Relaxed structures: YCo3B2

One point defect at a time was put into YCo3B2: Co-on-B antisite; Y vacancy. The perfect cell has 36 atoms. Its lattice was held, and the atoms relaxed.

YCo3B2 (P6/mmm), relaxed in PBE (VASP):
{"group": "P6/mmm", "cell": {"a": 5.007, "c": 3.004}, "sites": [["B", "2c", "1/3", "2/3", 0], ["Co", "3g", 0, 0.5, 0.5], ["Y", "1a", 0, 0, 0]]}

A neutral Co-on-B antisite in YCo3B2 (P6/mmm), 36-atom cell, spin-polarized, relaxed in PBE (VASP):
{"group": "R32", "cell": {"a": 8.672, "c": 18.026}, "sites": [["B", "3a", 0, 0, 0], ["B", "6c", 0, 0, 0.1713], ["B", "6c", 0, 0, 0.3245], ["B", "9d", 0, 0.3094, 0], ["B", "9e", 0, 0.3001, 0.5], ["Co", "3b", 0, 0, 0.5], ["Co", "18f", 0.0003, 0.1726, 0.2486], ["Co", "18f", 0.0007, 0.1696, 0.5981], ["Co", "18f", 0.0036, 0.1668, 0.0902], ["Y", "9d", 0, 0.6764, 0], ["Y", "9e", 0, 0.6671, 0.5]]}

A neutral Y vacancy in YCo3B2 (P6/mmm), 36-atom cell, relaxed in PBE (VASP):
{"group": "R-3m", "cell": {"a": 8.672, "c": 18.026}, "sites": [["B", "18f", 0, 0.341, 0], ["B", "18g", 0, 0.3366, 0.5], ["Co", "18h", 0.0018, 0.5009, 0.9128], ["Co", "18h", 0.0025, 0.5012, 0.2542], ["Co", "18h", 0.0044, 0.5022, 0.4133], ["Y", "3b", 0, 0, 0.5], ["Y", "6c", 0, 0, 0.1493], ["Y", "6c", 0, 0, 0.3292]]}
